Relaxed structures: Tl2PbHfS4

One point defect at a time was put into Tl2PbHfS4: Hf-on-Pb antisite; S interstitial. The perfect cell has 32 atoms. Its lattice was held, and the atoms relaxed.

Tl2PbHfS4 (C2/c), relaxed in r2SCAN:
{"group": "C2/c", "cell": {"a": 15.587, "b": 8.277, "c": 6.776, "beta": 109.06}, "sites": [["Hf", "4e", 0, 0.3786, 0.25], ["Pb", "4e", 0, 0.1242, 0.75], ["S", "8f", 0.0947, 0.398, 0.0022], ["S", "8f", 0.1056, 0.1643, 0.4616], ["Tl", "8f", 0.2494, 0.373, 0.7651]]}

Tl2PbHfS4 (C2/c), relaxed in PBEsol:
{"group": "C2/c", "cell": {"a": 15.304, "b": 8.161, "c": 6.693, "beta": 109.14}, "sites": [["Hf", "4e", 0, 0.3796, 0.25], ["Pb", "4e", 0, 0.1232, 0.75], ["S", "8f", 0.0969, 0.3977, 0.0034], ["S", "8f", 0.107, 0.1624, 0.463], ["Tl", "8f", 0.2493, 0.127, 0.2327]]}

Tl2PbHfS4 (C2/c), relaxed in r2SCAN+rVV10:
{"group": "C2/c", "cell": {"a": 15.464, "b": 8.23, "c": 6.723, "beta": 109.25}, "sites": [["Hf", "4e", 0, 0.3791, 0.25], ["Pb", "4e", 0, 0.1231, 0.75], ["S", "8f", 0.0958, 0.3977, 0.0029], ["S", "8f", 0.1068, 0.1638, 0.4634], ["Tl", "8f", 0.2491, 0.1258, 0.2308]]}

A neutral Hf-on-Pb antisite in Tl2PbHfS4 (C2/c), 32-atom cell, spin-polarized, relaxed in r2SCAN:
32
Lattice="0 -8.2766 0 -7.7933 4.1383 -0.0112 4.4445 0 -12.8025" pbc="T T T"
S -1.91 -0.815 -12.785
S -1.892 2.807 -12.787
S 2.93 -3.166 -12.702
S 2.864 -7.24 -12.426
Tl -0.069 -3.124 -11.351
Hf 3.889 -5.079 -11.202
Hf 3.889 -1.211 -11.202
Tl 0.054 1.014 -11.065
S -2.88 -3.102 -9.989
S -2.945 0.972 -9.713
S 1.895 -4.953 -9.631
S 1.877 -1.331 -9.628
Tl -1.065 -5.156 -8.127
Pb -4.987 -3.119 -8.053
Tl -1.139 -1.112 -8.086
Hf -4.939 1.014 -8.02
S -3.841 2.806 -6.663
S 0.805 -3.224 -6.481
S -4.07 -0.817 -6.434
S 0.473 -6.866 -6.127
Tl -2.19 -3.05 -4.91
Hf 1.667 -5.11 -4.801
Pb 1.667 -0.963 -4.801
Tl -2.27 1.088 -4.703
S -4.933 -2.727 -3.486
S -0.39 -4.955 -3.179
S -5.265 0.914 -3.132
S -0.619 -1.333 -2.95
Pb 0.527 -7.257 -1.56
Hf 0.479 -3.124 -1.593
Tl -3.321 -5.25 -1.527
Tl -3.395 -1.018 -1.486

A neutral Hf-on-Pb antisite in Tl2PbHfS4 (C2/c), 32-atom cell, spin-polarized, relaxed in PBEsol (doubtful):
32
Lattice="0 -8.1612 0 -7.6519 4.0806 0.002 4.3852 0 -12.6476" pbc="T T T"
S 2.868 -3.105 -12.564
S -1.815 -0.798 -12.608
S -1.786 2.769 -12.611
S 2.811 -7.153 -12.252
Tl -0.07 -3.078 -11.24
Hf 3.837 -4.987 -11.067
Hf 3.837 -1.214 -11.067
Tl 0.092 1.002 -10.892
S -2.789 -3.072 -9.88
S -2.846 0.975 -9.567
S 1.837 -4.879 -9.524
S 1.809 -1.312 -9.52
Tl -1.055 -5.082 -8.04
Tl -1.159 -1.091 -7.98
Pb 2.75 -7.16 -7.944
Hf -4.836 1.002 -7.925
S -3.743 2.788 -6.561
S 0.77 -3.181 -6.405
S -3.956 -0.821 -6.346
S 0.462 -6.788 -6.068
Tl -2.147 -3.021 -4.841
Hf 1.644 -5.025 -4.743
Pb 1.644 -0.947 -4.743
Tl -2.216 1.06 -4.642
S -4.825 -2.707 -3.415
S -0.407 -4.901 -3.138
S -5.133 0.899 -3.078
S -0.62 -1.293 -2.922
Hf 0.473 -3.078 -1.559
Tl -3.204 -5.172 -1.503
Pb -7.113 -3.08 -1.539
Tl -3.308 -1.001 -1.444

A neutral Hf-on-Pb antisite in Tl2PbHfS4 (C2/c), 32-atom cell, spin-polarized, relaxed in r2SCAN+rVV10:
32
Lattice="0 -8.2297 0 -7.7318 4.1149 0.0019 4.4307 0 -12.6945" pbc="T T T"
S -1.853 -0.811 -12.661
S -1.827 2.794 -12.664
S 2.911 -3.143 -12.599
S 2.851 -7.197 -12.329
Tl -0.057 -3.109 -11.262
Hf 3.877 -5.047 -11.108
Hf 3.877 -1.197 -11.108
Tl 0.079 1.006 -10.952
S -2.829 -3.082 -9.884
S 1.875 -4.926 -9.552
S -2.889 0.972 -9.615
S 1.849 -1.321 -9.549
Tl -1.052 -5.118 -8.071
Pb -4.946 -3.108 -7.961
Tl -1.107 -1.084 -7.98
Hf -4.884 1.008 -7.949
S -3.784 2.794 -6.585
S 0.794 -3.211 -6.426
S -4.01 -0.82 -6.363
S 0.463 -6.842 -6.085
Tl -2.167 -3.046 -4.89
Hf 1.662 -5.078 -4.76
Pb 1.662 -0.959 -4.76
Tl -2.242 1.069 -4.629
S -4.872 -2.727 -3.434
S -0.398 -4.935 -3.156
S -5.203 0.904 -3.093
S -0.625 -1.321 -2.934
Pb 0.537 -7.222 -1.558
Hf 0.475 -3.107 -1.57
Tl -3.302 -5.199 -1.539
Tl -3.356 -1.003 -1.448

A neutral S interstitial in Tl2PbHfS4 (C2/c), 32-atom cell, relaxed in r2SCAN:
33
Lattice="0 -8.2766 0 -7.7933 4.1383 -0.0112 4.4445 0 -12.8025" pbc="T T T"
S -1.738 -0.795 -12.65
S 2.762 -6.894 -12.62
Tl 0.078 -3.092 -11.387
Pb 3.882 -1.029 -11.283
Hf 3.879 -5.142 -11.194
Tl 0.048 1.104 -11.119
S -2.747 -2.797 -9.869
S 1.811 -4.977 -9.724
S -3.022 0.851 -9.621
S 1.538 -1.365 -9.511
Tl -1.127 -5.222 -8.212
Pb 2.709 -7.232 -8.089
Hf 2.673 -3.145 -8.113
Tl -1.211 -1.023 -7.892
S -4.057 2.818 -6.857
S 0.732 -3.326 -6.474
S -4.099 -0.829 -6.493
S 0.469 -6.885 -6.172
Tl -2.131 -3.597 -5.274
Hf -6.045 -1.007 -4.866
Pb 1.641 -0.966 -4.907
Tl -2.36 1.421 -4.769
S -1.772 -1.223 -3.985
S -4.946 -2.838 -3.56
S -0.245 -4.89 -3.182
S -5.113 0.814 -3.224
S -0.221 -1.187 -2.631
Tl -3.234 -5.146 -1.759
Pb -7.056 -2.912 -1.563
Tl -3.392 -1.086 -1.576
Hf -7.018 0.881 -1.494
S -5.978 2.794 -0.292
S -1.372 -3.338 -0.061

A neutral S interstitial in Tl2PbHfS4 (C2/c), 32-atom cell, relaxed in PBEsol:
33
Lattice="0 -8.1612 0 -7.6519 4.0806 0.002 4.3852 0 -12.6476" pbc="T T T"
S 2.716 -6.818 -12.475
S -1.635 -0.785 -12.459
Tl 0.086 -3.06 -11.247
Hf -3.818 -0.991 -11.054
Pb 3.827 -1.009 -11.148
Tl 0.069 1.102 -10.97
S -2.653 -2.784 -9.733
S 1.766 -4.921 -9.611
S -2.916 0.838 -9.485
S 1.507 -1.331 -9.397
Tl -1.126 -5.143 -8.1
Pb 2.666 -7.134 -7.985
Hf 2.638 -3.12 -8.02
Tl -1.147 -1.016 -7.775
S -3.974 2.781 -6.752
S 0.703 -3.289 -6.402
S -3.969 -0.82 -6.393
S 0.447 -6.796 -6.104
Tl -2.129 -3.532 -5.205
Hf -5.92 -0.989 -4.795
Pb 1.584 -0.97 -4.838
Tl -2.31 1.451 -4.696
S -1.71 -1.16 -4.002
S -4.815 -2.82 -3.507
S -0.259 -4.819 -3.155
S -4.99 0.813 -3.173
S -0.223 -1.168 -2.56
Tl -3.195 -5.08 -1.743
Tl -3.295 -1.07 -1.566
Pb -6.909 -2.864 -1.525
Hf -6.888 0.847 -1.461
S -5.869 2.777 -0.28
S -1.376 -3.303 -0.063

A neutral S interstitial in Tl2PbHfS4 (C2/c), 32-atom cell, relaxed in r2SCAN+rVV10:
33
Lattice="0 -8.2297 0 -7.7318 4.1149 0.0019 4.4307 0 -12.6945" pbc="T T T"
S 2.746 -6.866 -12.526
S -1.684 -0.789 -12.522
Tl 0.088 -3.09 -11.307
Pb 3.869 -1.015 -11.188
Hf 3.869 -5.115 -11.102
Tl 0.064 1.088 -10.99
S -2.693 -2.792 -9.767
S 1.799 -4.956 -9.648
S -2.965 0.842 -9.527
S 1.526 -1.36 -9.438
Tl -1.12 -5.183 -8.155
Pb 2.693 -7.202 -8.023
Hf 2.666 -3.141 -8.048
Tl -1.166 -1.01 -7.794
S -4.008 2.798 -6.786
S 0.726 -3.31 -6.42
S -4.037 -0.835 -6.424
S 0.46 -6.852 -6.125
Tl -2.128 -3.562 -5.247
Pb 1.631 -0.966 -4.858
Hf -5.986 -1.001 -4.811
Tl -2.321 1.446 -4.704
S -1.762 -1.195 -3.974
S -4.88 -2.832 -3.512
S -0.246 -4.864 -3.157
S -5.051 0.815 -3.182
S -0.229 -1.175 -2.602
Tl -3.222 -5.105 -1.759
Pb -6.986 -2.901 -1.53
Tl -3.339 -1.067 -1.524
Hf -6.96 0.875 -1.47
S -5.919 2.784 -0.265
S -1.376 -3.32 -0.064
